Computed properties of Nb3CuN (Pm-3m)

This crystal was built from Nb3AuN (Pm-3m) by replacing Au by Cu.

How was it computed?
Structure relaxed by r2SCAN in our DFT code. Relaxed separately: PBEsol (our DFT code).

Computing times, on virtual CPUs of a shared AMD EPYC server
Method | k-points | One run
r2SCAN (our DFT code) | 8×8×8 | 17 s on 1 CPU
PBEsol (our DFT code) | 8×8×8 | 13 s on 1 CPU
rMS-RPBEl (VASP) | 8×8×8 | not given
r2SCAN+D3(BJ)-ATM+SOC (our DFT code) | 8×8×8 | 20 s on 1 CPU
HSE06 (our DFT code) | 7×7×7 | 32 s on 2 CPUs
PBEsol+DMFT (w2dynamics) | 16×16×16 | not given
One run is the wall time to compute the 5-atom cell from scratch, at fixed geometry with those k-points, plus any analysis of its bands, orbitals and charges, which differs between methods. DMFT's k-points and times are for primitive cells, which can have fewer atoms, and one run covers its bands and all the iterations of its loop.

A machine-learned potential finds that this structure, once disturbed, distorts and gains at least 108 meV per atom. The plasma energy is the unscreened one, from the bands' slopes on the Fermi surface, which was sampled on a fine grid of its own, and not on the k-mesh. It is not the plasmon's energy, which is shifted by transitions between bands. Among metals that have been measured, Drude fits to optical data mostly come within 10% of such values for simple and noble metals. They are up to about 40% lower for transition metals and their compounds, and lower still for strongly correlated ones. The product ρλ of resistivity and mean free path follows from the Fermi surface alone, which was sampled on a fine grid of its own, and not on the k-mesh. It assumes one mean free path λ for all electrons, and gives neither ρ nor λ by itself. The smaller it is, the less resistivity a thin film's or wire's surfaces add. As a guide to real films it is rough: among metals that have been measured, fits to resistivity against thickness match it for some, and are larger for most, at times tenfold.

What does the calculation predict?
Property | Method and value
Formation energy (eV/atom) | r2SCAN gives −0.408, PBEsol gives −0.437
Volume per atom (Å³) | r2SCAN gives 14.76, PBEsol gives 14.46
Drude plasma energy (mean over directions), in eV | r2SCAN gives 4.19, PBEsol gives 4.32
Resistivity times mean free path, ρλ (mean over directions), in 10⁻¹⁶ Ω m² | r2SCAN gives 9.30, PBEsol gives 8.80

It has no band gap in r2SCAN, and the states at the Fermi level are mainly Nb d. It has none in HSE06 either. Dynamical mean-field theory (PBEsol+DMFT in w2dynamics; U = 3.1 eV and J = 0.48 eV on Nb d; a static U of 6 eV on N p) describes the paramagnet at 600 K. Such results depend on U and J, and some true Mott insulators stay metals. The paramagnet is a Fermi liquid. It has a mass enhancement of 1.1 and no large unscreened d moment.

What is known of its stability?
At 0 K, PBEsol finds no imaginary vibration at the zone centre, though the machine-learned potential MACE-MPA-0 finds it unstable, with imaginary vibration in a supercell of 40 atoms (down to 45i cm⁻¹).

Where are the atoms?
The crystal is cubic (Pm-3m). Its primitive cell in JSON:
{"lattice_angstrom": [[4.1947, 0.0, 0.0], [0.0, 4.1947, 0.0], [0.0, 0.0, 4.1947]], "species": ["N", "Nb", "Nb", "Nb", "Cu"], "fractional": [[0.5, 0.5, 0.5], [0.0, 0.5, 0.5], [0.5, 0.0, 0.5], [0.5, 0.5, 0.0], [0.0, 0.0, 0.0]]}